Crystal record: GaBNSb (Pmm2)

GaBNSb was derived from AlBNP (Pmm2; itself made from BN by substitution) by replacing P by Sb, then replacing Al by Ga.

Method
Structure relaxed by PBEsol in the program VASP. Also run on that structure: r2SCAN+rVV10 (VASP). Relaxed separately: the machine-learned potential PET-MAD-S 1.6.

Computing times, on virtual CPUs of a shared server
Method | k-points | One run
PBEsol (VASP) | 15×11×7 | 1.8 min on 1 CPU
r2SCAN+rVV10 (VASP) | 15×11×7 | 2.8 min on 2 CPUs
PET-MAD-S 1.6 | n/a | under 1 s on 1 CPU
One run is the wall time to compute the 4-atom cell from scratch, at fixed geometry with those k-points, plus any analysis of its bands, orbitals and charges, which differs between methods.

The cell's proportions changed by 76% as it relaxed. A machine-learned potential finds that this structure, once disturbed, distorts and gains at least 126 meV per atom. The density of states is a broadened average over interpolated bands, and can be 20% or more from the value at the Fermi level itself. The Fermi velocity is from interpolated bands, which at times puts it 10 to 20% too low.

Structure
Orthorhombic, Pmm2 (No. 25), with a = 2.671 Å, b = 3.140 Å, c = 7.989 Å
B 1d (1/2, 1/2, 0.600)
N 1b (0, 1/2, 0.682)
Ga 1a (0, 0, 0.863)
Sb 1c (1/2, 0, 0.355)

Properties
Property | Method and value
Formation energy (eV/atom) | PBEsol gives −0.051, PET-MAD-S 1.6 gives −0.040
Volume per atom (Å³) | PBEsol gives 16.75, PET-MAD-S 1.6 gives 17.61
Density of states at E_F (states/eV per atom) | PBEsol gives 0.18, r2SCAN+rVV10 gives 0.16
Mean Fermi velocity (10⁵ m/s) | PBEsol gives 8.5, r2SCAN+rVV10 gives 9.3

It has no band gap in PBEsol.

Stability
At 0 K, PET-MAD-S 1.6 finds it unstable, with imaginary vibration at the zone centre (down to 45i cm⁻¹).